Relaxed structures: GaBi

The crystal structure of GaBi was changed from CsCl type to CuPt type or NiAs type. The composition was held, and the atoms and the lattice relaxed within each structure's symmetry.

GaBi (Pm-3m), unstable to distortion according to a learned potential, relaxed in PBE (Quantum ESPRESSO):
{"group": "Pm-3m", "cell": {"a": 3.732}, "sites": [["Bi", "1b", 0.5, 0.5, 0.5], ["Ga", "1a", 0, 0, 0]]}

GaBi (R-3m), unstable to distortion according to a learned potential, relaxed in PBE (Quantum ESPRESSO):
{"group": "R-3m", "cell": {"a": 3.484, "c": 15.372}, "sites": [["Bi", "3b", 0, 0, 0.5], ["Ga", "3a", 0, 0, 0]]}

GaBi (P63/mmc), relaxed in PBE (Quantum ESPRESSO):
{"group": "P6_3/mmc", "cell": {"a": 4.036, "c": 7.653}, "sites": [["Bi", "2c", "1/3", "2/3", 0.25], ["Ga", "2a", 0, 0, 0]]}
